Computed properties of HfPF (Cmmm)

HfPF was built from TiPF (Cmmm; itself made from TiO2 by substitution) by replacing Ti by Hf.

Method
The DFT code relaxed the cell in LDA, with the DFT code's soft PAW datasets, plane waves to 420 eV, Gaussian smearing of 0.1 eV.

Computing times, on virtual CPUs of a shared Intel Xeon (Granite Rapids) server
Method | k-points | One run
LDA | 7×7×14 | 89 s on 1 CPU
r2SCAN | 7×7×14 | 2.2 min on 1 CPU
HSE03 | 4×4×8 | 3 min on 2 CPUs
One run is the wall time to compute the 6-atom cell from scratch, at fixed geometry with those k-points, plus any analysis of its bands, orbitals and charges, which differs between methods.

The cell's proportions changed by 59% as it relaxed. A machine-learned potential finds that this structure, once disturbed, distorts and gains at least 141 meV per atom. The density of states is a broadened average over interpolated bands, and can be 20% or more from the value at the Fermi level itself. The formation energy's elemental references include orthorhombic P.

Structure
The crystal is orthorhombic (Cmmm). Its primitive cell in extended XYZ format, in Å:
6
Lattice="4.2519 -3.2178 0 4.2519 3.2178 0 0 0 3.685" pbc="T T T"
F 4.252 1.106 1.842
F 4.252 -1.106 1.842
P 6.77 0 0
P 1.734 0 0
Hf 4.252 0 0
Hf 0 0 1.842

Properties
Formation energy (eV/atom): LDA gives −1.785
Volume per atom (Å³): LDA gives 16.81
Density of states at E_F (states/eV per atom): LDA gives 0.19

It has no band gap in LDA, and the states at the Fermi level are mainly Hf d and P p. The machine-learned potential SevenNet-0 has no result, as its cell changes shape by over a third as it relaxes.